Relaxed structures: Mg6ZnO7

In Mg6ZnO7, every Zn atom was replaced by Cd or Hg. Each began in the structure of Mg6ZnO7, and the atoms and the lattice relaxed within its symmetry.

Mg6ZnO7 (I4/mmm), relaxed in PBEsol (VASP):
{"group": "I4/mmm", "cell": {"a": 2.985, "c": 29.528}, "sites": [["Mg", "4e", 0, 0, 0.1433], ["Mg", "4e", 0, 0, 0.2856], ["Mg", "4e", 0, 0, 0.4286], ["O", "2b", 0, 0, 0.5], ["O", "4e", 0, 0, 0.0724], ["O", "4e", 0, 0, 0.2144], ["O", "4e", 0, 0, 0.3568], ["Zn", "2a", 0, 0, 0]]}

Mg6CdO7 (I4/mmm), relaxed in PBEsol (VASP):
{"group": "I4/mmm", "cell": {"a": 3.056, "c": 30.155}, "sites": [["Cd", "2a", 0, 0, 0], ["Mg", "4e", 0, 0, 0.147], ["Mg", "4e", 0, 0, 0.2844], ["Mg", "4e", 0, 0, 0.4227], ["O", "2b", 0, 0, 0.5], ["O", "4e", 0, 0, 0.0786], ["O", "4e", 0, 0, 0.2157], ["O", "4e", 0, 0, 0.3533]]}

Mg6HgO7 (I4/mmm), unstable to distortion according to a learned potential, relaxed in PBEsol (VASP):
{"group": "I4/mmm", "cell": {"a": 3.07, "c": 30.892}, "sites": [["Hg", "2a", 0, 0, 0], ["Mg", "4e", 0, 0, 0.1497], ["Mg", "4e", 0, 0, 0.2835], ["Mg", "4e", 0, 0, 0.418], ["O", "2b", 0, 0, 0.5], ["O", "4e", 0, 0, 0.0829], ["O", "4e", 0, 0, 0.2166], ["O", "4e", 0, 0, 0.3505]]}

Mg6CdO7 (I4/mmm), held on the lattice of Mg6ZnO7, relaxed in r2SCAN (VASP):
{"group": "I4/mmm", "cell": {"a": 2.976, "c": 29.456}, "sites": [["Cd", "2a", 0, 0, 0], ["Mg", "4e", 0, 0, 0.147], ["Mg", "4e", 0, 0, 0.2845], ["Mg", "4e", 0, 0, 0.423], ["O", "2b", 0, 0, 0.5], ["O", "4e", 0, 0, 0.0786], ["O", "4e", 0, 0, 0.2156], ["O", "4e", 0, 0, 0.3534]]}

Mg6CdO7 (I4/mmm), held on the lattice of Mg6ZnO7, relaxed in PBEsol (VASP):
{"group": "I4/mmm", "cell": {"a": 2.985, "c": 29.527}, "sites": [["Cd", "2a", 0, 0, 0], ["Mg", "4e", 0, 0, 0.1468], ["Mg", "4e", 0, 0, 0.2845], ["Mg", "4e", 0, 0, 0.4234], ["O", "2b", 0, 0, 0.5], ["O", "4e", 0, 0, 0.0783], ["O", "4e", 0, 0, 0.2156], ["O", "4e", 0, 0, 0.3536]]}
